Tetragonal Sc4ZrHg from first principles

This crystal was modelled from Sc4ZrAg (P4/mmm) by replacing Ag by Hg.

Our DFT code relaxed the cell in r2SCAN, with our DFT code's soft PAW datasets, plane waves to 500 eV, Gaussian smearing of 0.1 eV. A copy was also relaxed with the hybrid HSE06 (our DFT code), PBEsol (our DFT code) and the machine-learned potential PET-OMat-S.

Computing times, on virtual CPUs of a shared Intel Xeon server
Method | k-points | One run
r2SCAN (our DFT code) | 12×12×3 | 64 s on 1 CPU
r2SCAN (VASP) | 12×12×3 | not given
PBEsol (our DFT code) | 12×12×3 | 39 s on 1 CPU
MS1 (VASP) | 12×12×3 | not given
r2SCAN+SOC (our DFT code) | 12×12×3 | 2 min on 4 CPUs
HSE06 (our DFT code) | 10×10×3 | 66 s on 6 CPUs
PET-OMat-S | n/a | under 1 s on 1 CPU
One run is the wall time to compute the 6-atom cell from scratch, at fixed geometry with those k-points, plus any analysis of its bands, orbitals and charges, which differs between methods.

HSE06 tends to make a metal's bands too wide and its moments too large, so a GGA is often nearer to measurement. The density of states is a broadened average over interpolated bands, and can be 20% or more from the value at the Fermi level itself.

data_Sc4ZrHg
_symmetry_space_group_name_H-M 'P4/mmm'
_symmetry_Int_Tables_number 123
_cell_length_a 3.258
_cell_length_b 3.258
_cell_length_c 13.295
_cell_angle_alpha 90
_cell_angle_beta 90
_cell_angle_gamma 90
loop_
_atom_site_label
_atom_site_fract_x
_atom_site_fract_y
_atom_site_fract_z
Sc1 0 0 0.3518
Sc2 0.5 0.5 0.1675
Zr1 0 0 0
Hg1 0.5 0.5 0.5

Property | r2SCAN | HSE06 | PBEsol | PET-OMat-S
Formation energy (eV/atom) | −0.140 | −0.131 | −0.155 | −0.112
Volume per atom (Å³) | 23.52 | 23.86 | 22.47 | 23.45
Bulk modulus (GPa) | n/a | 56 | 69 | 63
Density of states at E_F (states/eV per atom) | 1.37 | 1.09 | 1.46 | n/a
Shear modulus (GPa) | n/a | n/a | 34 | 26
Debye temperature from elasticity (K) | n/a | n/a | 283 | 252
Highest phonon at Γ (cm⁻¹) | n/a | 187 | 195 | 188

It has no band gap in r2SCAN, and the states at the Fermi level are mainly Sc d. It has none in HSE06 either.

At 0 K, PBEsol finds no imaginary vibration at the zone centre.